Relaxed structures: CaSnO3

The outermost plane of Ca on both faces of a (110) film of CaSnO3 was replaced by Sr, Ba or Pb. The film has 40 atoms in its cell. They relaxed, at the in-plane lattice that an earlier step gave it.

A (110) film of CaSnO3, about 12 Å thick (on the ordered crystal's own axes), relaxed in PBEsol:
40
Lattice="7.5259 0 0 0 5.3941 0 0 0 24.176" pbc="T T F"
O 0.198 4.457 6.662
O 3.565 4.457 6.662
Ca 5.644 3.588 6.854
O 1.881 1.472 7.158
Sn 0.098 0.701 7.729
Sn 3.665 0.701 7.729
O 5.644 0.225 7.814
Ca 1.881 3.515 7.97
O 4.156 2.527 8.637
O 7.133 2.527 8.637
O 0.404 5.383 9.615
O 3.359 5.383 9.615
Ca 5.644 4.351 9.9
O 1.881 2.547 10.242
Sn 0.008 1.798 10.602
Sn 3.755 1.798 10.602
O 5.644 1.023 10.862
Ca 1.881 4.584 11.263
O 4.191 3.541 11.673
O 7.098 3.541 11.673
O 0.428 0.982 12.503
O 3.335 0.982 12.503
Ca 5.644 5.333 12.913
O 1.881 3.5 13.314
Sn 3.771 2.725 13.574
Sn 7.518 2.725 13.574
O 5.644 1.976 13.934
Ca 1.881 0.172 14.276
O 4.167 4.535 14.561
O 7.122 4.535 14.561
O 0.393 1.996 15.539
O 3.37 1.996 15.539
Ca 5.644 1.009 16.206
Sn 3.861 3.822 16.447
Sn 7.428 3.822 16.447
O 1.881 4.298 16.362
O 5.644 3.051 17.018
Ca 1.881 0.936 17.322
O 3.961 0.066 17.514
O 7.328 0.066 17.514

A (110) film of CaSnO3, about 12 Å thick (on the ordered crystal's own axes), relaxed in r2SCAN:
40
Lattice="7.5259 0 0 0 5.3941 0 0 0 24.176" pbc="T T F"
O 0.203 4.488 6.661
O 3.56 4.488 6.661
Ca 5.644 3.612 6.828
O 1.881 1.492 7.18
Sn 0.095 0.731 7.72
Sn 3.668 0.731 7.72
O 5.644 0.282 7.772
Ca 1.881 3.549 7.992
O 4.155 2.54 8.65
O 7.134 2.54 8.65
O 0.403 0.009 9.598
O 3.36 0.009 9.598
Ca 5.644 4.349 9.881
O 1.881 2.536 10.265
Sn 0.007 1.802 10.602
Sn 3.756 1.802 10.602
O 5.644 1.039 10.848
Ca 1.881 4.596 11.273
O 4.189 3.535 11.678
O 7.099 3.535 11.678
O 0.426 0.989 12.498
O 3.337 0.989 12.498
Ca 5.644 5.322 12.903
O 1.881 3.484 13.328
Sn 3.77 2.721 13.574
Sn 7.519 2.721 13.574
O 5.644 1.987 13.911
Ca 1.881 0.175 14.295
O 4.166 4.514 14.578
O 7.123 4.514 14.578
O 0.392 1.984 15.526
O 3.371 1.984 15.526
Ca 5.644 0.974 16.184
O 1.881 4.242 16.404
Sn 3.858 3.792 16.456
Sn 7.431 3.792 16.456
O 5.644 3.031 16.996
Ca 1.881 0.911 17.348
O 3.966 0.035 17.515
O 7.323 0.035 17.515

A (110) film of CaSnO3, about 12 Å thick (on the ordered crystal's own axes), with Sr for the outermost Ca, relaxed in PBEsol:
40
Lattice="7.5259 0 0 0 5.3941 0 0 0 23.8509" pbc="T T F"
Sr 5.644 3.647 6.258
O 5.644 1.148 6.608
O 0.206 4.61 6.588
O 3.557 4.61 6.588
O 1.881 1.703 6.99
Sn 0.04 0.948 7.461
Sn 3.723 0.948 7.461
Ca 1.881 3.735 7.945
O 4.167 2.636 8.581
O 7.121 2.636 8.581
O 0.341 0.054 9.336
O 3.422 0.054 9.336
Ca 5.644 4.253 9.722
O 1.881 2.563 10.145
Sn 0.008 1.79 10.446
Sn 3.755 1.79 10.446
O 5.644 0.984 10.676
Ca 1.881 4.61 11.121
O 4.195 3.556 11.517
O 7.094 3.556 11.517
O 0.432 0.967 12.334
O 3.331 0.967 12.334
Ca 5.644 5.307 12.73
O 1.881 3.539 13.175
Sn 3.771 2.734 13.405
Sn 7.518 2.734 13.405
O 5.644 1.96 13.705
Ca 1.881 0.271 14.129
O 4.104 4.47 14.515
O 7.185 4.47 14.515
O 0.404 1.887 15.27
O 3.358 1.887 15.27
Ca 5.644 0.788 15.906
Sn 3.802 3.575 16.39
Sn 7.486 3.575 16.39
O 5.644 2.821 16.86
O 1.881 3.375 17.243
O 3.969 5.307 17.262
O 7.32 5.307 17.262
Sr 1.881 0.877 17.593

A (110) film of CaSnO3, about 12 Å thick (on the ordered crystal's own axes), with Sr for the outermost Ca, relaxed in r2SCAN:
40
Lattice="7.5259 0 0 0 5.3941 0 0 0 23.8509" pbc="T T F"
Sr 5.644 3.679 6.194
O 5.644 1.174 6.617
O 0.206 4.643 6.578
O 3.557 4.643 6.578
O 1.881 1.711 6.997
Sn 0.039 0.972 7.457
Sn 3.724 0.972 7.457
Ca 1.881 3.76 7.951
O 4.161 2.64 8.586
O 7.128 2.64 8.586
O 0.342 0.075 9.324
O 3.421 0.075 9.324
Ca 5.644 4.259 9.7
O 1.881 2.552 10.16
Sn 0.008 1.796 10.445
Sn 3.755 1.796 10.445
O 5.644 1.007 10.662
Ca 1.881 4.618 11.132
O 4.193 3.549 11.523
O 7.096 3.549 11.523
O 0.43 0.974 12.328
O 3.333 0.974 12.328
Ca 5.644 5.3 12.719
O 1.881 3.516 13.188
Sn 3.771 2.728 13.406
Sn 7.518 2.728 13.406
O 5.644 1.971 13.691
Ca 1.881 0.264 14.151
O 4.105 4.448 14.527
O 7.184 4.448 14.527
O 0.398 1.883 15.265
O 3.365 1.883 15.265
Ca 5.644 0.763 15.9
Sn 3.802 3.551 16.394
Sn 7.487 3.551 16.394
O 5.644 2.812 16.854
O 1.881 3.349 17.233
O 3.969 5.274 17.273
O 7.32 5.274 17.273
Sr 1.881 0.844 17.656

A (110) film of CaSnO3, about 12 Å thick (on the ordered crystal's own axes), with Ba for the outermost Ca, relaxed in PBEsol:
40
Lattice="7.5259 0 0 0 5.3941 0 0 0 23.8509" pbc="T T F"
Ba 5.644 3.739 5.914
O 5.644 1.128 6.616
O 0.249 4.67 6.557
O 3.514 4.67 6.557
O 1.881 1.761 6.978
Sn 0.048 0.989 7.469
Sn 3.715 0.989 7.469
Ca 1.881 3.775 7.972
O 4.154 2.658 8.592
O 7.135 2.658 8.592
O 0.348 0.067 9.324
O 3.414 0.067 9.324
Ca 5.644 4.252 9.665
O 1.881 2.573 10.161
Sn 0.009 1.795 10.45
Sn 3.754 1.795 10.45
O 5.644 0.983 10.657
Ca 1.881 4.621 11.148
O 4.196 3.561 11.517
O 7.093 3.561 11.517
O 0.433 0.963 12.334
O 3.33 0.963 12.334
Ca 5.644 5.297 12.703
O 1.881 3.541 13.194
Sn 3.772 2.728 13.4
Sn 7.517 2.728 13.4
O 5.644 1.95 13.69
Ca 1.881 0.271 14.186
O 4.111 4.456 14.526
O 7.177 4.456 14.526
O 0.391 1.865 15.258
O 3.372 1.865 15.258
Ca 5.644 0.749 15.879
Sn 3.811 3.534 16.382
Sn 7.478 3.534 16.382
O 5.644 2.763 16.873
O 1.881 3.395 17.235
O 4.012 5.247 17.294
O 7.277 5.247 17.294
Ba 1.881 0.784 17.937

A (110) film of CaSnO3, about 12 Å thick (on the ordered crystal's own axes), with Ba for the outermost Ca, relaxed in r2SCAN:
40
Lattice="7.5259 0 0 0 5.3941 0 0 0 23.8509" pbc="T T F"
Ba 5.644 3.772 5.836
O 0.244 4.701 6.546
O 3.519 4.701 6.546
O 5.644 1.163 6.622
O 1.881 1.766 6.983
Sn 0.045 1.012 7.463
Sn 3.718 1.012 7.463
Ca 1.881 3.797 7.975
O 4.147 2.661 8.598
O 7.141 2.661 8.598
O 0.349 0.088 9.311
O 3.414 0.088 9.311
Ca 5.644 4.26 9.644
O 1.881 2.561 10.173
Sn 0.009 1.801 10.45
Sn 3.754 1.801 10.45
O 5.644 1.006 10.645
Ca 1.881 4.627 11.157
O 4.193 3.553 11.524
O 7.096 3.553 11.524
O 0.43 0.97 12.327
O 3.333 0.97 12.327
Ca 5.644 5.29 12.694
O 1.881 3.517 13.205
Sn 3.772 2.722 13.401
Sn 7.517 2.722 13.401
O 5.644 1.962 13.678
Ca 1.881 0.263 14.207
O 4.112 4.435 14.54
O 7.177 4.435 14.54
O 0.384 1.863 15.253
O 3.378 1.863 15.253
Ca 5.644 0.726 15.876
Sn 3.808 3.511 16.388
Sn 7.481 3.511 16.388
O 5.644 2.758 16.868
O 1.881 3.36 17.229
O 4.007 5.217 17.305
O 7.282 5.217 17.305
Ba 1.881 0.751 18.015

A (110) film of CaSnO3, about 12 Å thick (on the ordered crystal's own axes), with Pb for the outermost Ca, relaxed in PBEsol:
40
Lattice="7.5259 0 0 0 5.3941 0 0 0 23.8509" pbc="T T F"
Pb 5.644 3.661 6.372
O 0.242 4.602 6.438
O 3.521 4.602 6.438
O 1.881 1.595 7.027
O 5.644 0.195 7.639
Sn 0.086 0.817 7.553
Sn 3.677 0.817 7.553
Ca 1.881 3.628 7.869
O 4.153 2.586 8.509
O 7.136 2.586 8.509
O 0.417 0.019 9.412
O 3.346 0.019 9.412
Ca 5.644 4.324 9.658
O 1.881 2.569 10.105
Sn 0.01 1.799 10.451
Sn 3.753 1.799 10.451
O 5.644 1.011 10.673
Ca 1.881 4.608 11.129
O 4.191 3.549 11.511
O 7.098 3.549 11.511
O 0.428 0.974 12.34
O 3.335 0.974 12.34
Ca 5.644 5.31 12.722
O 1.881 3.512 13.177
Sn 3.773 2.724 13.4
Sn 7.516 2.724 13.4
O 5.644 1.955 13.746
Ca 1.881 0.2 14.193
O 4.18 4.505 14.439
O 7.109 4.505 14.439
O 0.39 1.938 15.342
O 3.373 1.938 15.342
Ca 5.644 0.895 15.982
O 1.881 4.328 16.212
Sn 3.849 3.706 16.298
Sn 7.44 3.706 16.298
O 5.644 2.928 16.824
O 4.005 5.315 17.413
O 7.284 5.315 17.413
Pb 1.881 0.862 17.479

A (110) film of CaSnO3, about 12 Å thick (on the ordered crystal's own axes), with Pb for the outermost Ca, relaxed in r2SCAN:
40
Lattice="7.5259 0 0 0 5.3941 0 0 0 23.8509" pbc="T T F"
Pb 5.644 3.714 6.31
O 0.239 4.637 6.433
O 3.524 4.637 6.433
O 1.881 1.608 7.045
Sn 0.083 0.845 7.549
Sn 3.68 0.845 7.549
O 5.644 0.233 7.607
Ca 1.881 3.658 7.882
O 4.152 2.594 8.518
O 7.137 2.594 8.518
O 0.416 0.039 9.398
O 3.347 0.039 9.398
Ca 5.644 4.324 9.637
O 1.881 2.559 10.124
Sn 0.01 1.805 10.45
Sn 3.753 1.805 10.45
O 5.644 1.03 10.66
Ca 1.881 4.617 11.14
O 4.189 3.542 11.517
O 7.099 3.542 11.517
O 0.426 0.982 12.334
O 3.337 0.982 12.334
Ca 5.644 5.3 12.711
O 1.881 3.493 13.191
Sn 3.773 2.719 13.4
Sn 7.516 2.719 13.4
O 5.644 1.965 13.727
Ca 1.881 0.199 14.214
O 4.179 4.484 14.453
O 7.11 4.484 14.453
O 0.389 1.93 15.333
O 3.374 1.93 15.333
Ca 5.644 0.866 15.969
O 1.881 4.29 16.244
Sn 3.846 3.679 16.302
Sn 7.443 3.679 16.302
O 5.644 2.915 16.806
O 4.002 5.281 17.418
O 7.287 5.281 17.418
Pb 1.881 0.809 17.541
